Computed properties of Li4AlGa3O8 (C2)

Li4AlGa3O8 was modelled from LiAlO2 (P41212) by replacing 75% of the Al by Ga in an ordered pattern.

PBE: plane-wave DFT (VASP), gave the structure
HSE06@PBE: hybrid DFT (GPAW), at the PBE geometry
MACE-MPA-0: machine-learned potential, relaxed for itself

Computing times, on virtual CPUs of a shared server
Method | k-points | One run
PBE (VASP) | 5×5×4 | not given
HSE06@PBE (GPAW) | 3×3×3 | 2.8 min on 4 CPUs
MACE-MPA-0 | n/a | 2 s on 1 CPU
One run is the wall time to compute the 16-atom cell from scratch, at fixed geometry with those k-points, plus any analysis of its bands, orbitals and charges, which differs between methods.

In a related crystal, the harmonic-mean hole mass still moved on a denser k-mesh.

Property | Method and value
Band gap (eV) | PBE gives 3.45, HSE06@PBE gives 5.12
Formation energy (eV/atom) | PBE gives −2.205, MACE-MPA-0 gives −2.332
Volume per atom (Å³) | PBE gives 11.38, MACE-MPA-0 gives 11.53
Bulk modulus (GPa) | MACE-MPA-0 gives 87
Harmonic-mean electron mass (m_e) | PBE gives 0.435
Harmonic-mean hole mass (m_e) | PBE gives 2.25

In PBE the gap is direct; the valence edge is mainly O p; the conduction edge is mainly O s, Ga s and O p.

At 0 K, MACE-MPA-0 finds no imaginary vibration in a supercell of 64 atoms.

The crystal is monoclinic (C2). Its primitive cell in POSCAR format:
Li4AlGa3O8
1.0
5.3339 -0.0141 0.0059
-0.0141 5.3339 -0.0059
0.0071 -0.0071 6.402
Li O Ga Al
4 8 3 1
Direct
0.685 0.3147 0.2468
0.1856 0.1856 0.5
0.3147 0.685 0.7532
0.8178 0.8178 0
0.2946 0.323 0.2277
0.1748 0.7984 0.4894
0.7984 0.1748 0.5106
0.8404 0.2016 0.9861
0.2016 0.8404 0.0139
0.6748 0.6956 0.2597
0.323 0.2946 0.7723
0.6956 0.6748 0.7403
0.823 0.823 0.5
0.6741 0.3224 0.7528
0.3224 0.6741 0.2472
0.1744 0.1744 0